Relaxed structures: Al4SbAs3

One point defect at a time was put into strained Al4SbAs3: Al vacancy; As vacancy (site 1 of 2); Al-on-As antisite (site 2 of 2). The perfect cell has 64 atoms. Its lattice was held, and the atoms relaxed.

Al4SbAs3 (P-42m), under +1.5% of biaxial strain in the (001) plane, relaxed in PBEsol:
{"group": "P-42m", "cell": {"a": 5.891, "c": 5.699}, "sites": [["Al", "4n", 0.2589, 0.2589, 0.7592], ["As", "1b", 0.5, 0.5, 0.5], ["As", "2e", 0, 0.5, 0], ["Sb", "1c", 0, 0, 0.5]]}

A neutral Al vacancy in Al4SbAs3 (P-42m), under +1.5% of biaxial strain in the (001) plane, 64-atom cell, relaxed in PBEsol:
63
Lattice="0 11.7822 0 -11.7822 0 0 -5.8911 -5.8911 11.3982" pbc="T T T"
Al -2.823 8.959 0.036
Sb -10.689 1.093 0.956
Sb -4.377 1.485 1.445
As -7.44 4.342 1.396
As -1.473 4.446 1.422
Sb -10.298 7.405 1.445
Sb -4.421 7.361 1.432
As -7.337 10.309 1.422
As -1.363 10.419 1.431
Al -8.927 -0.092 2.747
Al -11.874 2.855 2.747
Al -2.878 -0.114 2.905
Al -5.969 2.982 2.881
Al -8.801 5.813 2.881
Al -2.893 5.837 2.933
Al -11.896 8.904 2.905
Al -5.945 8.889 2.933
As -7.469 1.458 4.176
As -10.324 4.313 4.176
As -10.331 -1.484 4.269
As -4.442 -1.461 4.316
As -13.266 1.451 4.269
As -4.442 4.409 4.274
As -13.243 7.341 4.316
As -7.373 7.34 4.274
Al -8.774 -2.887 5.644
Al -11.826 -0.044 5.648
Al -6.006 -0.01 5.628
Al -14.669 3.008 5.644
Al -8.779 3.003 5.637
Al -11.792 5.776 5.628
Al -14.678 -2.896 5.664
Al -5.931 5.851 5.671
As -13.249 -1.467 7.121
As -7.381 -1.447 7.124
Sb -10.297 1.485 7.132
Sb -4.452 1.529 7.148
As -13.229 4.401 7.124
Sb -10.253 7.331 7.148
As -7.349 4.433 7.152
Sb -4.412 7.37 7.165
Al -11.814 -2.886 8.59
Al -5.955 -2.854 8.623
Al -14.668 -0.032 8.59
Al -8.766 -0.014 8.629
Al -11.796 3.016 8.629
Al -14.636 5.827 8.623
Al -5.905 3.124 8.723
Al -8.658 5.877 8.723
As -13.221 -4.414 9.967
As -10.309 -1.454 9.967
As -16.196 -1.439 9.967
As -13.236 1.473 9.967
As -7.344 1.523 10.008
As -10.259 4.438 10.008
As -7.207 -4.359 10.133
As -16.142 4.575 10.133
Al -14.792 -3.01 11.304
Al -8.764 -2.864 11.332
Al -14.647 3.018 11.332
Al -11.866 -0.084 11.354
Al -5.922 -0.017 11.362
Al -11.799 5.86 11.362

A neutral As vacancy (site 1 of 2) in Al4SbAs3 (P-42m), under +1.5% of biaxial strain in the (001) plane, 64-atom cell, spin-polarized, relaxed in PBEsol:
{"group": "I-42m", "cell": {"a": 11.782, "c": 22.796}, "sites": [["Al", "8i", 0.0949, 0.0949, 0.432], ["Al", "8i", 0.1205, 0.1205, 0.1847], ["Al", "8i", 0.1226, 0.1226, 0.6873], ["Al", "8i", 0.1249, 0.1249, 0.936], ["Al", "16j", 0.1198, 0.3799, 0.8164], ["Al", "16j", 0.1215, 0.3757, 0.5628], ["As", "2a", 0, 0, 0], ["As", "4c", 0, 0.5, 0], ["As", "4d", 0, 0.5, 0.25], ["As", "4e", 0, 0, 0.2494], ["As", "16j", 0.0018, 0.2503, 0.1234], ["As", "16j", 0.0036, 0.2488, 0.6255], ["Sb", "8i", 0.2352, 0.2352, 0.4948], ["Sb", "8i", 0.2483, 0.2483, 0.2522]]}

A neutral Al-on-As antisite (site 2 of 2) in Al4SbAs3 (P-42m), under +1.5% of biaxial strain in the (001) plane, 64-atom cell, spin-polarized, relaxed in PBEsol:
{"group": "I222", "cell": {"a": 11.782, "b": 11.782, "c": 22.796}, "sites": [["Al", "2d", 0, 0.5, 0], ["Al", "8k", 0.1181, 0.3716, 0.4397], ["Al", "8k", 0.1187, 0.3545, 0.9404], ["Al", "8k", 0.1199, 0.3711, 0.1893], ["Al", "8k", 0.1201, 0.127, 0.8076], ["Al", "8k", 0.1203, 0.3702, 0.6898], ["Al", "8k", 0.1219, 0.1264, 0.0611], ["Al", "8k", 0.1219, 0.1283, 0.56], ["Al", "8k", 0.123, 0.1303, 0.312], ["As", "2a", 0, 0, 0], ["As", "2b", 0, 0.5, 0.5], ["As", "2c", 0, 0, 0.5], ["As", "4i", 0, 0, 0.2537], ["As", "4j", 0, 0.5, 0.25], ["As", "8k", 0.001, 0.2492, 0.6246], ["As", "8k", 0.0015, 0.2435, 0.1274], ["As", "8k", 0.2466, 0.2555, 0.5009], ["As", "8k", 0.2498, 0.2503, 0.2495], ["Sb", "8k", 0.244, 0.4973, 0.8778], ["Sb", "8k", 0.2489, 0.4979, 0.3739]]}
